Hexagonal Zn2Al2O5 from first principles

This crystal was modelled from Zn2In2O5 (P63mc) by replacing In by Al.

Method
PBEsol: plane-wave DFT (Quantum ESPRESSO), gave the structure
HSE06@PBE: hybrid DFT (GPAW), at the PBEsol geometry
SevenNet-l3i5: machine-learned potential, relaxed for itself

Computing times, on virtual CPUs of a shared server
Method | k-points | One run
PBEsol (Quantum ESPRESSO) | 7×7×1 | 2.8 min on 4 CPUs
HSE06@PBE (GPAW) | 4×4×1 | not given
SevenNet-l3i5 | n/a | 2 s on 1 CPU
One run is the wall time to compute the 18-atom cell from scratch, at fixed geometry with those k-points, plus any analysis of its bands, orbitals and charges, which differs between methods.

Structure
The crystal is hexagonal (P63/mmc). Its primitive cell in extended XYZ format, in Å:
18
Lattice="1.543 -2.6725 0 1.543 2.6725 0 0 0 22.3046" pbc="T T T"
O 1.543 0.891 0.558
O 1.543 -0.891 11.71
O 1.543 -0.891 3.292
O 1.543 0.891 14.444
O 1.543 0.891 5.124
O 1.543 -0.891 16.277
O 1.543 -0.891 7.858
O 1.543 0.891 19.01
O 1.543 0.891 9.784
O 1.543 -0.891 20.937
Zn 1.543 -0.891 1.324
Zn 1.543 0.891 12.477
Zn 1.543 0.891 7.092
Zn 1.543 -0.891 18.244
Al 0 0 4.208
Al 0 0 15.36
Al 1.543 -0.891 9.784
Al 1.543 0.891 20.937

Zn has 4 O at 1.94 to 1.97 Å.

Stability
At 0 K, SevenNet-l3i5 finds no imaginary vibration in a supercell of 72 atoms.

Properties
Property | Method and value
Band gap (eV) | PBEsol gives 2.07, HSE06@PBE gives 4.05
Formation energy (eV/atom) | PBEsol gives −2.295, SevenNet-l3i5 gives −2.236
Volume per atom (Å³) | PBEsol gives 10.22, SevenNet-l3i5 gives 10.57
Bulk modulus (GPa) | SevenNet-l3i5 gives 174

In PBEsol the gap is direct; the valence edge is mainly O p and Zn d; the conduction edge is mainly Zn s, O s and Al s.